Relaxed structures: Tl2SnCl6

Biaxial strain was applied to Tl2SnCl6 in the (110) plane. Positive strain is tensile. The atoms and the rest of the lattice relaxed, so that the only stress is the imposed one.

Tl2SnCl6 (Fm-3m), -0.8% biaxial strain in the (110) plane, relaxed in PBE:
{"group": "Immm", "cell": {"a": 7.208, "b": 7.317, "c": 10.193}, "sites": [["Cl", "4i", 0, 0, 0.242], ["Cl", "8n", 0.242, 0.2389, 0], ["Sn", "2a", 0, 0, 0], ["Tl", "4j", 0, 0.5, 0.2505]]}

Tl2SnCl6 (Fm-3m), +0.8% biaxial strain in the (110) plane, relaxed in PBE:
{"group": "Immm", "cell": {"a": 7.225, "b": 7.324, "c": 10.358}, "sites": [["Cl", "4i", 0, 0, 0.2388], ["Cl", "8n", 0.2416, 0.2385, 0], ["Sn", "2a", 0, 0, 0], ["Tl", "4j", 0, 0.5, 0.2523]]}

Tl2SnCl6 (Fm-3m), +1.6% biaxial strain in the (110) plane, relaxed in PBE:
{"group": "Immm", "cell": {"a": 7.196, "b": 7.382, "c": 10.44}, "sites": [["Cl", "4i", 0, 0, 0.237], ["Cl", "8n", 0.2438, 0.2358, 0], ["Sn", "2a", 0, 0, 0], ["Tl", "4j", 0, 0.5, 0.2684]]}

Tl2SnCl6 (Fm-3m), +1.6% biaxial strain in the (110) plane, other dimensions held, relaxed in PBE:
{"group": "Immm", "cell": {"a": 7.266, "b": 7.382, "c": 10.44}, "sites": [["Cl", "4i", 0, 0, 0.2368], ["Cl", "8n", 0.2422, 0.2355, 0], ["Sn", "2a", 0, 0, 0], ["Tl", "4j", 0, 0.5, 0.2706]]}
